Relaxed structures: CoSi2

One point defect at a time was put into CoSi2: Si vacancy; Co-on-Si antisite. The perfect cell has 24 atoms. Its lattice was held, and the atoms relaxed.

A neutral Si vacancy in CoSi2 (Fm-3m), 24-atom cell, relaxed in LDA (VASP):
{"group": "F-43m", "cell": {"a": 10.572}, "sites": [["Co", "16e", 0.1247, 0.1247, 0.1247], ["Co", "16e", 0.1252, 0.1252, 0.6252], ["Si", "4b", 0, 0, 0.5], ["Si", "4c", 0.25, 0.25, 0.25], ["Si", "4d", 0.25, 0.25, 0.75], ["Si", "24f", 0, 0, 0.2502], ["Si", "24g", 0.0008, 0.25, 0.75]]}

A neutral Co-on-Si antisite in CoSi2 (Fm-3m), 24-atom cell, relaxed in LDA (VASP):
{"group": "F-43m", "cell": {"a": 10.572}, "sites": [["Co", "4a", 0, 0, 0], ["Co", "16e", 0.1241, 0.1241, 0.1241], ["Co", "16e", 0.1254, 0.1254, 0.6254], ["Si", "4b", 0, 0, 0.5], ["Si", "4c", 0.25, 0.25, 0.25], ["Si", "4d", 0.25, 0.25, 0.75], ["Si", "24f", 0, 0, 0.2485], ["Si", "24g", 0.0013, 0.25, 0.25]]}
